Relaxed structures: Ti

In pure Ti, one Ti atom in 48 (11-fold site) was replaced by Nb or W. All runs used one cell of 48 atoms, in which the atoms and the lattice relaxed.

Ti (P6/mmm), relaxed in r2SCAN+D3(BJ)+SOC:
{"group": "P6/mmm", "cell": {"a": 4.529, "c": 2.805}, "sites": [["Ti", "1a", 0, 0, 0], ["Ti", "2d", "1/3", "2/3", 0.5]]}

Nb substituting for Ti (11-fold site) in Ti (P6/mmm), 1 in 48, relaxed in r2SCAN:
{"group": "P-6m2", "cell": {"a": 9.149, "c": 11.285}, "sites": [["Nb", "1a", 0, 0, 0], ["Ti", "1b", 0, 0, 0.5], ["Ti", "1e", "2/3", "1/3", 0], ["Ti", "1f", "2/3", "1/3", 0.5], ["Ti", "2g", 0, 0, 0.2495], ["Ti", "2h", "1/3", "2/3", 0.1252], ["Ti", "2h", "1/3", "2/3", 0.3749], ["Ti", "2i", "2/3", "1/3", 0.2506], ["Ti", "3j", 0.1677, 0.3353, 0], ["Ti", "3j", 0.5007, 0.0015, 0], ["Ti", "3k", 0.1666, 0.3333, 0.5], ["Ti", "3k", 0.5, 0, 0.5], ["Ti", "6n", 0.0002, 0.5001, 0.2502], ["Ti", "6n", 0.1665, 0.333, 0.2497], ["Ti", "6n", 0.3332, 0.1666, 0.3749], ["Ti", "6n", 0.3358, 0.1679, 0.1255]]}

Nb substituting for Ti (11-fold site) in Ti (P6/mmm), 1 in 48, relaxed in PBEsol:
{"group": "P-6m2", "cell": {"a": 9.044, "c": 11.181}, "sites": [["Nb", "1a", 0, 0, 0], ["Ti", "1b", 0, 0, 0.5], ["Ti", "1e", "2/3", "1/3", 0], ["Ti", "1f", "2/3", "1/3", 0.5], ["Ti", "2g", 0, 0, 0.2497], ["Ti", "2h", "1/3", "2/3", 0.1251], ["Ti", "2h", "1/3", "2/3", 0.3749], ["Ti", "2i", "2/3", "1/3", 0.2506], ["Ti", "3j", 0.1677, 0.3355, 0], ["Ti", "3j", 0.5009, 0.0017, 0], ["Ti", "3k", 0.1667, 0.3333, 0.5], ["Ti", "3k", 0.5, 0.0001, 0.5], ["Ti", "6n", 0.0002, 0.5001, 0.2502], ["Ti", "6n", 0.1665, 0.333, 0.2497], ["Ti", "6n", 0.3332, 0.1666, 0.3749], ["Ti", "6n", 0.3358, 0.1679, 0.1256]]}

Nb substituting for Ti (11-fold site) in Ti (P6/mmm), 1 in 48, relaxed in r2SCAN+D3(BJ)+SOC:
{"group": "P-6m2", "cell": {"a": 9.071, "c": 11.209}, "sites": [["Nb", "1a", 0, 0, 0], ["Ti", "1b", 0, 0, 0.5], ["Ti", "1e", "2/3", "1/3", 0], ["Ti", "1f", "2/3", "1/3", 0.5], ["Ti", "2g", 0, 0, 0.2498], ["Ti", "2h", "1/3", "2/3", 0.1252], ["Ti", "2h", "1/3", "2/3", 0.3749], ["Ti", "2i", "2/3", "1/3", 0.2506], ["Ti", "3j", 0.1679, 0.3357, 0], ["Ti", "3j", 0.5007, 0.0015, 0], ["Ti", "3k", 0.1667, 0.3333, 0.5], ["Ti", "3k", 0.5001, 0.0001, 0.5], ["Ti", "6n", 0.0003, 0.5001, 0.2502], ["Ti", "6n", 0.1665, 0.333, 0.2497], ["Ti", "6n", 0.3332, 0.1666, 0.375], ["Ti", "6n", 0.3359, 0.1679, 0.1256]]}

Nb substituting for Ti (11-fold site) in Ti (P6/mmm), 1 in 48, relaxed in HSE06:
{"group": "P-6m2", "cell": {"a": 9.138, "c": 11.249}, "sites": [["Nb", "1a", 0, 0, 0], ["Ti", "1b", 0, 0, 0.5], ["Ti", "1e", "2/3", "1/3", 0], ["Ti", "1f", "2/3", "1/3", 0.5], ["Ti", "2g", 0, 0, 0.2492], ["Ti", "2h", "1/3", "2/3", 0.1253], ["Ti", "2h", "1/3", "2/3", 0.3749], ["Ti", "2i", "2/3", "1/3", 0.2508], ["Ti", "3j", 0.1676, 0.3353, 0], ["Ti", "3j", 0.5006, 0.0012, 0], ["Ti", "3k", 0.1667, 0.3333, 0.5], ["Ti", "3k", 0.5001, 0.0002, 0.5], ["Ti", "6n", 0.0002, 0.5001, 0.2502], ["Ti", "6n", 0.1665, 0.333, 0.2496], ["Ti", "6n", 0.3329, 0.1665, 0.375], ["Ti", "6n", 0.3365, 0.1683, 0.1257]]}

W substituting for Ti (11-fold site) in Ti (P6/mmm), 1 in 48, relaxed in r2SCAN:
{"group": "P-6m2", "cell": {"a": 9.144, "c": 11.255}, "sites": [["Ti", "1b", 0, 0, 0.5], ["Ti", "1e", "2/3", "1/3", 0], ["Ti", "1f", "2/3", "1/3", 0.5], ["Ti", "2g", 0, 0, 0.2448], ["Ti", "2h", "1/3", "2/3", 0.1251], ["Ti", "2h", "1/3", "2/3", 0.3747], ["Ti", "2i", "2/3", "1/3", 0.2503], ["Ti", "3j", 0.1669, 0.3337, 0], ["Ti", "3j", 0.5012, 0.0024, 0], ["Ti", "3k", 0.1669, 0.3338, 0.5], ["Ti", "3k", 0.5002, 0.0003, 0.5], ["Ti", "6n", 0.167, 0.334, 0.2497], ["Ti", "6n", 0.3321, 0.1661, 0.3745], ["Ti", "6n", 0.3341, 0.167, 0.1246], ["Ti", "6n", 0.5001, 0.0003, 0.2499], ["W", "1a", 0, 0, 0]]}

W substituting for Ti (11-fold site) in Ti (P6/mmm), 1 in 48, relaxed in PBEsol:
{"group": "P-6m2", "cell": {"a": 9.041, "c": 11.152}, "sites": [["Ti", "1b", 0, 0, 0.5], ["Ti", "1e", "2/3", "1/3", 0], ["Ti", "1f", "2/3", "1/3", 0.5], ["Ti", "2g", 0, 0, 0.2449], ["Ti", "2h", "1/3", "2/3", 0.125], ["Ti", "2h", "1/3", "2/3", 0.3747], ["Ti", "2i", "2/3", "1/3", 0.2504], ["Ti", "3j", 0.1669, 0.3338, 0], ["Ti", "3j", 0.5012, 0.0025, 0], ["Ti", "3k", 0.167, 0.334, 0.5], ["Ti", "3k", 0.5002, 0.0004, 0.5], ["Ti", "6n", 0.1671, 0.3341, 0.2497], ["Ti", "6n", 0.3322, 0.1661, 0.3745], ["Ti", "6n", 0.334, 0.167, 0.1247], ["Ti", "6n", 0.5001, 0.0003, 0.25], ["W", "1a", 0, 0, 0]]}

W substituting for Ti (11-fold site) in Ti (P6/mmm), 1 in 48, relaxed in r2SCAN+D3(BJ)+SOC:
{"group": "P-6m2", "cell": {"a": 9.068, "c": 11.178}, "sites": [["Ti", "1b", 0, 0, 0.5], ["Ti", "1e", "2/3", "1/3", 0], ["Ti", "1f", "2/3", "1/3", 0.5], ["Ti", "2g", 0, 0, 0.2453], ["Ti", "2h", "1/3", "2/3", 0.1252], ["Ti", "2h", "1/3", "2/3", 0.3748], ["Ti", "2i", "2/3", "1/3", 0.2503], ["Ti", "3j", 0.1673, 0.3346, 0], ["Ti", "3j", 0.5012, 0.0025, 0], ["Ti", "3k", 0.1669, 0.3338, 0.5], ["Ti", "3k", 0.5002, 0.0003, 0.5], ["Ti", "6n", 0.167, 0.3341, 0.2497], ["Ti", "6n", 0.3322, 0.1661, 0.3746], ["Ti", "6n", 0.3339, 0.167, 0.1246], ["Ti", "6n", 0.5001, 0.0002, 0.2499], ["W", "1a", 0, 0, 0]]}

W substituting for Ti (11-fold site) in Ti (P6/mmm), 1 in 48, relaxed in HSE06:
{"group": "P-6m2", "cell": {"a": 9.137, "c": 11.217}, "sites": [["Ti", "1b", 0, 0, 0.5], ["Ti", "1e", "2/3", "1/3", 0], ["Ti", "1f", "2/3", "1/3", 0.5], ["Ti", "2g", 0, 0, 0.2445], ["Ti", "2h", "1/3", "2/3", 0.1252], ["Ti", "2h", "1/3", "2/3", 0.3747], ["Ti", "2i", "2/3", "1/3", 0.2507], ["Ti", "3j", 0.1672, 0.3344, 0], ["Ti", "3j", 0.5012, 0.0025, 0], ["Ti", "3k", 0.1668, 0.3336, 0.5], ["Ti", "3k", 0.5002, 0.0004, 0.5], ["Ti", "6n", 0.1669, 0.3338, 0.2495], ["Ti", "6n", 0.3319, 0.1659, 0.3746], ["Ti", "6n", 0.3353, 0.1677, 0.1248], ["Ti", "6n", 0.5001, 0.0002, 0.25], ["W", "1a", 0, 0, 0]]}
